Relaxed structures: Ga2SSeTe

In Ga2SSeTe, every Ga atom was replaced by Al or Sb. Each began in the structure of Ga2SSeTe, and the atoms and the lattice relaxed within its symmetry.

Ga2SSeTe (Cm), relaxed in HSE06 (VASP):
{"group": "Cm", "cell": {"a": 12.825, "b": 3.938, "c": 5.806, "beta": 113.65}, "sites": [["Ga", "2a", 0.1657, 0, 0.1424], ["Ga", "2a", 0.3429, 0.5, 0.8478], ["S", "2a", 0.3316, 0, 0.0727], ["Se", "2a", 0.0047, 0, 0.7577], ["Te", "2a", 0.1552, 0.5, 0.4295]]}

Ga2SSeTe (Cm), relaxed in PBEsol (GPAW):
{"group": "Cm", "cell": {"a": 12.7, "b": 3.908, "c": 5.682, "beta": 113.9}, "sites": [["Ga", "2a", 0.1656, 0, 0.1415], ["Ga", "2a", 0.3432, 0.5, 0.8471], ["S", "2a", 0.3389, 0, 0.0901], ["Se", "2a", 0.0038, 0, 0.7396], ["Te", "2a", 0.1485, 0.5, 0.4317]]}

Ga2SSeTe (Cm), relaxed in LDA (VASP):
{"group": "Cm", "cell": {"a": 12.549, "b": 3.863, "c": 5.578, "beta": 114.07}, "sites": [["Ga", "2a", 0.166, 0, 0.1391], ["Ga", "2a", 0.3439, 0.5, 0.8502], ["S", "2a", 0.3398, 0, 0.0942], ["Se", "2a", 0.0026, 0, 0.7353], ["Te", "2a", 0.1477, 0.5, 0.4312]]}

Ga2SSeTe (Cm), relaxed in vdW-DF2 (VASP):
{"group": "Cm", "cell": {"a": 13.213, "b": 4.092, "c": 5.961, "beta": 113.66}, "sites": [["Ga", "2a", 0.1663, 0, 0.1422], ["Ga", "2a", 0.3426, 0.5, 0.8457], ["S", "2a", 0.3352, 0, 0.0824], ["Se", "2a", 0.0045, 0, 0.7506], ["Te", "2a", 0.1514, 0.5, 0.4291]]}

Al2SSeTe (Cm), relaxed in HSE06 (VASP):
{"group": "Cm", "cell": {"a": 12.806, "b": 3.918, "c": 5.832, "beta": 113.65}, "sites": [["Al", "2a", 0.1652, 0, 0.1402], ["Al", "2a", 0.3439, 0.5, 0.8533], ["S", "2a", 0.3275, 0, 0.0621], ["Se", "2a", 0.0042, 0, 0.765], ["Te", "2a", 0.1591, 0.5, 0.4294]]}

Al2SSeTe (Cm), relaxed in PBEsol (GPAW):
{"group": "Cm", "cell": {"a": 12.705, "b": 3.892, "c": 5.729, "beta": 113.98}, "sites": [["Al", "2a", 0.1651, 0, 0.1383], ["Al", "2a", 0.3449, 0.5, 0.8544], ["S", "2a", 0.3335, 0, 0.0772], ["Se", "2a", 0.0032, 0, 0.7488], ["Te", "2a", 0.1533, 0.5, 0.4313]]}

Al2SSeTe (Cm), relaxed in LDA (VASP):
{"group": "Cm", "cell": {"a": 12.608, "b": 3.865, "c": 5.641, "beta": 114.17}, "sites": [["Al", "2a", 0.1651, 0, 0.1366], ["Al", "2a", 0.3457, 0.5, 0.8566], ["S", "2a", 0.3353, 0, 0.0826], ["Se", "2a", 0.0021, 0, 0.7426], ["Te", "2a", 0.1519, 0.5, 0.4316]]}

Al2SSeTe (Cm), relaxed in vdW-DF2 (VASP):
{"group": "Cm", "cell": {"a": 13.1, "b": 4.027, "c": 5.951, "beta": 113.78}, "sites": [["Al", "2a", 0.1661, 0, 0.1402], ["Al", "2a", 0.3441, 0.5, 0.8535], ["S", "2a", 0.3284, 0, 0.0654], ["Se", "2a", 0.0038, 0, 0.7627], ["Te", "2a", 0.1576, 0.5, 0.4283]]}

Al2SSeTe (Cm), held on the lattice of Ga2SSeTe, relaxed in HSE06 (VASP):
{"group": "Cm", "cell": {"a": 12.827, "b": 3.938, "c": 5.806, "beta": 113.65}, "sites": [["Al", "2a", 0.1653, 0, 0.1401], ["Al", "2a", 0.3441, 0.5, 0.854], ["S", "2a", 0.3274, 0, 0.0622], ["Se", "2a", 0.0039, 0, 0.7644], ["Te", "2a", 0.1593, 0.5, 0.4294]]}

Al2SSeTe (Cm), held on the lattice of Ga2SSeTe, relaxed in PBEsol (GPAW):
{"group": "Cm", "cell": {"a": 12.7, "b": 3.909, "c": 5.681, "beta": 113.89}, "sites": [["Al", "2a", 0.165, 0, 0.1378], ["Al", "2a", 0.3452, 0.5, 0.8553], ["S", "2a", 0.334, 0, 0.0789], ["Se", "2a", 0.0028, 0, 0.7462], ["Te", "2a", 0.153, 0.5, 0.4317]]}

Al2SSeTe (Cm), held on the lattice of Ga2SSeTe, relaxed in vdW-DF2 (VASP):
{"group": "Cm", "cell": {"a": 13.213, "b": 4.093, "c": 5.96, "beta": 113.66}, "sites": [["Al", "2a", 0.1664, 0, 0.1409], ["Al", "2a", 0.344, 0.5, 0.8537], ["S", "2a", 0.3264, 0, 0.0609], ["Se", "2a", 0.0038, 0, 0.7668], ["Te", "2a", 0.1594, 0.5, 0.4276]]}
